Triclinic Rb4FeGe2O7 from first principles

The starting structure is that of Rb4CuSi2O7 (P-1), with Cu replaced by Fe, and Si replaced by Ge.

VASP relaxed the atoms and the lattice in PBE+U, with PBE PAW potentials (O, Fe_pv, Ge_d, Rb_sv), a 520 eV cutoff, Gaussian smearing of 0.05 eV, U = 5.3 eV on Fe d and 4×4×4 k-points along the computed cell's own vectors. r2SCAN was run once at that geometry, with no U, from the same starting spins. The spins are collinear and spin–orbit coupling is left out, so no moment has an orbital part. An atom's moment is the part within a sphere round it, so the atoms' moments needn't add up to the cell's. In a test, such moments on V to Ni lay typically 0.2 to 0.4 μB from measured ordered moments. In a test, a search of spin orders like the one below ended with antiparallel spins for three in four known antiferromagnets, and with parallel ones for seven in eight ferromagnets.

Computing times, on virtual CPUs of a shared Intel Xeon server
Method | k-points | Work | Runs | Total CPU time
PBE+U (VASP) | 4×4×4 | 1 cell of 14 atoms, relaxed | 6 | 7.2 h
r2SCAN (VASP) | 4×4×4 | 1 cell of 14 atoms, fixed geometry | 1 | 58 min
A total includes any relaxation, mostly from another method's geometry, and further runs for band edges, spin states, other properties or references, whose cells and meshes can differ.

The PBE+U formation energy is against the pure elements, each relaxed by the same method but with no U on Fe. It includes the fitted corrections of Wang et al. (2021) that the Materials Project uses: −0.687 eV for each O and −2.256 eV for each Fe. In a test on known compounds, such values lay typically 0.05 eV per atom from measured enthalpies, and over 0.18 in one case of ten. It doesn't show whether the crystal is stable against other compounds.

Net spin moment of the 14-atom cell: PBE+U gives 4.00 μB, r2SCAN gives 4.00 μB
Formation energy: PBE+U gives −1.979 eV/atom
Volume: PBE+U gives 21.09 Å³ per atom

In PBE+U the state given has parallel spins, and a gap at the computed k-points. Its spins started with sizes of 5 μB on Fe. The crystal was first relaxed from a start with parallel spins, and two other patterns of signs were then tried at that geometry. The first state is the one given. The nearest other had antiparallel spins that cancel, and lay within 1 meV per atom of Fe of it, above or below. So small a difference leaves the true order open. The relaxation kept the symmetry of the atoms and their starting spins. Any distortions of under 0.02 Å were then averaged out.

The crystal is triclinic (P-1). Its 14-atom cell in POSCAR format:
Rb4FeGe2O7
1.0
6.5159 0.0602 0.1049
-2.2312 7.0307 0.0394
-1.2568 -3.6562 6.3668
O Fe Ge Rb
7 1 2 4
Direct
0.4905 0.2459 0.2378
0.8108 0.7244 0.5526
0.1892 0.2756 0.4474
0.7886 0.1616 0.7652
0.2114 0.8384 0.2348
0.5095 0.7541 0.7622
0 0 0
0.5 0.5 0.5
0.2236 0.0735 0.2273
0.7764 0.9265 0.7727
0.3132 0.0687 0.7143
0.6868 0.9313 0.2857
0.9333 0.4518 0.2189
0.0667 0.5482 0.7811

Spin moments in μB, in the same order of atoms:
PBE+U: 0.04 0.04 0.04 0.00 0.00 0.04 0.00 3.73 0.00 0.00 0.00 0.00 0.00 0.00
r2SCAN: 0.08 0.08 0.08 0.00 0.00 0.08 0.00 3.64 0.00 0.00 0.00 0.00 0.00 0.00